Crystal record: In4BrCl3F4 (P1)

This crystal was built from InClF (C2/m) by replacing 25% of the Cl by Br in an ordered pattern.

Structure relaxed by HSE06+D3 in the program VASP. Relaxed separately: r2SCAN+D3(BJ) (VASP) and the machine-learned potential PET-MAD-S 1.6+D3(BJ).

Computing times, on virtual CPUs of a shared Intel Xeon server
Method | k-points | One run
HSE06+D3 (VASP) | 2×2×2 | 5.7 min on 8 CPUs
r2SCAN+D3(BJ) (VASP) | 5×4×4 | 4.2 min on 16 CPUs
PET-MAD-S 1.6+D3(BJ) | n/a | under 1 s on 1 CPU
One run is the wall time to compute the 12-atom cell from scratch, at fixed geometry with those k-points, plus any analysis of its bands, orbitals and charges, which differs between methods. Semilocal runs correct the energies, forces and stresses of HSE06+D3 (VASP) for a coarse k-mesh, and a single run's time leaves them out.

The formation energy's elemental references include the Br2 molecule. HSE06+D3 (VASP): In tests on layered crystals, this functional mostly had a layer's own lattice within 1%, but put the layers 2 to 3% too far apart. The HSE06+D3 k-mesh is coarse, which can put its gap about 0.1 eV off.

data_In4BrCl3F4
_symmetry_space_group_name_H-M 'P1'
_symmetry_Int_Tables_number 1
_cell_length_a 5.563
_cell_length_b 7.513
_cell_length_c 8.223
_cell_angle_alpha 62.94
_cell_angle_beta 78.54
_cell_angle_gamma 70.33
loop_
_atom_site_label
_atom_site_fract_x
_atom_site_fract_y
_atom_site_fract_z
F1 0.6352 0.8847 0.9137
F2 0.6334 0.3824 0.9176
F3 0.3648 0.1172 0.0795
F4 0.3657 0.6202 0.0809
Br1 0.7336 0.1411 0.352
Cl1 0.7335 0.6528 0.3297
Cl2 0.2717 0.8467 0.6674
Cl3 0.2623 0.3511 0.6668
In1 0.2319 0.9908 0.9017
In2 0.2316 0.4906 0.9024
In3 0.768 0.0099 0.0935
In4 0.7683 0.5124 0.0948

At 0 K, PET-MAD-S 1.6+D3(BJ) finds no imaginary vibration in a supercell of 24 atoms.

Property | HSE06+D3 | r2SCAN+D3(BJ) | PET-MAD-S 1.6+D3(BJ)
Band gap (eV) | 3.43 | 2.76 | n/a
Formation energy (eV/atom) | n/a | −1.888 | −1.886
Volume per atom (Å³) | 23.98 | 23.13 | 23.39
Bulk modulus (GPa) | n/a | n/a | 21

In HSE06+D3 the gap is direct in this ordered cell.